Relaxed structures: Cd4SeTe3

Biaxial strain was applied to Cd4SeTe3 in the (0001) plane. Positive strain is tensile. The atoms and the rest of the lattice relaxed, so that the only stress is the imposed one.

Cd4SeTe3 (P3m1), -2% biaxial strain in the (0001) plane, relaxed in r2SCAN (VASP):
{"group": "P3m1", "cell": {"a": 4.47, "c": 15.178}, "sites": [["Cd", "1b", "1/3", "2/3", 0.5013], ["Cd", "1b", "1/3", "2/3", 0.9871], ["Cd", "1c", "2/3", "1/3", 0.2441], ["Cd", "1c", "2/3", "1/3", 0.7594], ["Se", "1b", "1/3", "2/3", 0.8123], ["Te", "1b", "1/3", "2/3", 0.3153], ["Te", "1c", "2/3", "1/3", 0.0581], ["Te", "1c", "2/3", "1/3", 0.5724]]}

Cd4SeTe3 (P3m1), -2% biaxial strain in the (0001) plane, relaxed in PBEsol (VASP):
{"group": "P3m1", "cell": {"a": 4.428, "c": 15.038}, "sites": [["Cd", "1b", "1/3", "2/3", 0.5011], ["Cd", "1b", "1/3", "2/3", 0.9873], ["Cd", "1c", "2/3", "1/3", 0.2442], ["Cd", "1c", "2/3", "1/3", 0.7593], ["Se", "1b", "1/3", "2/3", 0.8122], ["Te", "1b", "1/3", "2/3", 0.3153], ["Te", "1c", "2/3", "1/3", 0.0583], ["Te", "1c", "2/3", "1/3", 0.5723]]}

Cd4SeTe3 (P3m1), -2% biaxial strain in the (0001) plane, relaxed in PBE (CP2K):
{"group": "P3m1", "cell": {"a": 4.534, "c": 15.387}, "sites": [["Cd", "1b", "1/3", "2/3", 0.5014], ["Cd", "1b", "1/3", "2/3", 0.9875], ["Cd", "1c", "2/3", "1/3", 0.2444], ["Cd", "1c", "2/3", "1/3", 0.7594], ["Se", "1b", "1/3", "2/3", 0.8124], ["Te", "1b", "1/3", "2/3", 0.3149], ["Te", "1c", "2/3", "1/3", 0.0581], ["Te", "1c", "2/3", "1/3", 0.5719]]}

Cd4SeTe3 (P3m1), -1% biaxial strain in the (0001) plane, relaxed in r2SCAN (VASP):
{"group": "P3m1", "cell": {"a": 4.515, "c": 15.054}, "sites": [["Cd", "1b", "1/3", "2/3", 0.5024], ["Cd", "1b", "1/3", "2/3", 0.988], ["Cd", "1c", "2/3", "1/3", 0.2451], ["Cd", "1c", "2/3", "1/3", 0.7603], ["Se", "1b", "1/3", "2/3", 0.8113], ["Te", "1b", "1/3", "2/3", 0.3143], ["Te", "1c", "2/3", "1/3", 0.0571], ["Te", "1c", "2/3", "1/3", 0.5715]]}

Cd4SeTe3 (P3m1), -1% biaxial strain in the (0001) plane, relaxed in PBEsol (VASP):
{"group": "P3m1", "cell": {"a": 4.473, "c": 14.913}, "sites": [["Cd", "1b", "1/3", "2/3", 0.5022], ["Cd", "1b", "1/3", "2/3", 0.9882], ["Cd", "1c", "2/3", "1/3", 0.2451], ["Cd", "1c", "2/3", "1/3", 0.7602], ["Se", "1b", "1/3", "2/3", 0.8113], ["Te", "1b", "1/3", "2/3", 0.3143], ["Te", "1c", "2/3", "1/3", 0.0573], ["Te", "1c", "2/3", "1/3", 0.5714]]}

Cd4SeTe3 (P3m1), -1% biaxial strain in the (0001) plane, relaxed in PBE (CP2K):
{"group": "P3m1", "cell": {"a": 4.581, "c": 15.27}, "sites": [["Cd", "1b", "1/3", "2/3", 0.5023], ["Cd", "1b", "1/3", "2/3", 0.9883], ["Cd", "1c", "2/3", "1/3", 0.2453], ["Cd", "1c", "2/3", "1/3", 0.7601], ["Se", "1b", "1/3", "2/3", 0.8116], ["Te", "1b", "1/3", "2/3", 0.3141], ["Te", "1c", "2/3", "1/3", 0.0572], ["Te", "1c", "2/3", "1/3", 0.5711]]}

Cd4SeTe3 (P3m1), +1% biaxial strain in the (0001) plane, relaxed in r2SCAN (VASP):
{"group": "P3m1", "cell": {"a": 4.607, "c": 14.814}, "sites": [["Cd", "1b", "1/3", "2/3", 0.5044], ["Cd", "1b", "1/3", "2/3", 0.9896], ["Cd", "1c", "2/3", "1/3", 0.247], ["Cd", "1c", "2/3", "1/3", 0.7621], ["Se", "1b", "1/3", "2/3", 0.8096], ["Te", "1b", "1/3", "2/3", 0.3125], ["Te", "1c", "2/3", "1/3", 0.0551], ["Te", "1c", "2/3", "1/3", 0.5697]]}

Cd4SeTe3 (P3m1), +1% biaxial strain in the (0001) plane, relaxed in PBEsol (VASP):
{"group": "P3m1", "cell": {"a": 4.564, "c": 14.667}, "sites": [["Cd", "1b", "1/3", "2/3", 0.5043], ["Cd", "1b", "1/3", "2/3", 0.9898], ["Cd", "1c", "2/3", "1/3", 0.2471], ["Cd", "1c", "2/3", "1/3", 0.7621], ["Se", "1b", "1/3", "2/3", 0.8095], ["Te", "1b", "1/3", "2/3", 0.3124], ["Te", "1c", "2/3", "1/3", 0.0552], ["Te", "1c", "2/3", "1/3", 0.5695]]}

Cd4SeTe3 (P3m1), +1% biaxial strain in the (0001) plane, relaxed in PBE (CP2K):
{"group": "P3m1", "cell": {"a": 4.673, "c": 15.04}, "sites": [["Cd", "1b", "1/3", "2/3", 0.5042], ["Cd", "1b", "1/3", "2/3", 0.9897], ["Cd", "1c", "2/3", "1/3", 0.247], ["Cd", "1c", "2/3", "1/3", 0.7617], ["Se", "1b", "1/3", "2/3", 0.8101], ["Te", "1b", "1/3", "2/3", 0.3125], ["Te", "1c", "2/3", "1/3", 0.0554], ["Te", "1c", "2/3", "1/3", 0.5694]]}

Cd4SeTe3 (P3m1), +2% biaxial strain in the (0001) plane, relaxed in r2SCAN (VASP):
{"group": "P3m1", "cell": {"a": 4.652, "c": 14.696}, "sites": [["Cd", "1b", "1/3", "2/3", 0.5055], ["Cd", "1b", "1/3", "2/3", 0.9903], ["Cd", "1c", "2/3", "1/3", 0.2479], ["Cd", "1c", "2/3", "1/3", 0.763], ["Se", "1b", "1/3", "2/3", 0.8087], ["Te", "1b", "1/3", "2/3", 0.3116], ["Te", "1c", "2/3", "1/3", 0.0541], ["Te", "1c", "2/3", "1/3", 0.5689]]}

Cd4SeTe3 (P3m1), +2% biaxial strain in the (0001) plane, relaxed in PBEsol (VASP):
{"group": "P3m1", "cell": {"a": 4.609, "c": 14.547}, "sites": [["Cd", "1b", "1/3", "2/3", 0.5054], ["Cd", "1b", "1/3", "2/3", 0.9906], ["Cd", "1c", "2/3", "1/3", 0.248], ["Cd", "1c", "2/3", "1/3", 0.7631], ["Se", "1b", "1/3", "2/3", 0.8086], ["Te", "1b", "1/3", "2/3", 0.3115], ["Te", "1c", "2/3", "1/3", 0.0542], ["Te", "1c", "2/3", "1/3", 0.5687]]}

Cd4SeTe3 (P3m1), +2% biaxial strain in the (0001) plane, relaxed in PBE (CP2K):
{"group": "P3m1", "cell": {"a": 4.72, "c": 14.928}, "sites": [["Cd", "1b", "1/3", "2/3", 0.5052], ["Cd", "1b", "1/3", "2/3", 0.9902], ["Cd", "1c", "2/3", "1/3", 0.248], ["Cd", "1c", "2/3", "1/3", 0.7623], ["Se", "1b", "1/3", "2/3", 0.8093], ["Te", "1b", "1/3", "2/3", 0.3118], ["Te", "1c", "2/3", "1/3", 0.0546], ["Te", "1c", "2/3", "1/3", 0.5686]]}

Cd4SeTe3 (P3m1), +2% biaxial strain in the (0001) plane, other dimensions held, relaxed in r2SCAN (VASP):
{"group": "P3m1", "cell": {"a": 4.652, "c": 14.937}, "sites": [["Cd", "1b", "1/3", "2/3", 0.5045], ["Cd", "1b", "1/3", "2/3", 0.9898], ["Cd", "1c", "2/3", "1/3", 0.2471], ["Cd", "1c", "2/3", "1/3", 0.7618], ["Se", "1b", "1/3", "2/3", 0.81], ["Te", "1b", "1/3", "2/3", 0.3124], ["Te", "1c", "2/3", "1/3", 0.0551], ["Te", "1c", "2/3", "1/3", 0.5694]]}

Cd4SeTe3 (P3m1), +2% biaxial strain in the (0001) plane, other dimensions held, relaxed in PBEsol (VASP):
{"group": "P3m1", "cell": {"a": 4.609, "c": 14.789}, "sites": [["Cd", "1b", "1/3", "2/3", 0.5043], ["Cd", "1b", "1/3", "2/3", 0.9901], ["Cd", "1c", "2/3", "1/3", 0.2472], ["Cd", "1c", "2/3", "1/3", 0.7618], ["Se", "1b", "1/3", "2/3", 0.8099], ["Te", "1b", "1/3", "2/3", 0.3123], ["Te", "1c", "2/3", "1/3", 0.0552], ["Te", "1c", "2/3", "1/3", 0.5692]]}

Cd4SeTe3 (P3m1), +2% biaxial strain in the (0001) plane, other dimensions held, relaxed in PBE (CP2K):
{"group": "P3m1", "cell": {"a": 4.72, "c": 15.156}, "sites": [["Cd", "1b", "1/3", "2/3", 0.5042], ["Cd", "1b", "1/3", "2/3", 0.9899], ["Cd", "1c", "2/3", "1/3", 0.2472], ["Cd", "1c", "2/3", "1/3", 0.7615], ["Se", "1b", "1/3", "2/3", 0.8104], ["Te", "1b", "1/3", "2/3", 0.3123], ["Te", "1c", "2/3", "1/3", 0.0553], ["Te", "1c", "2/3", "1/3", 0.5691]]}
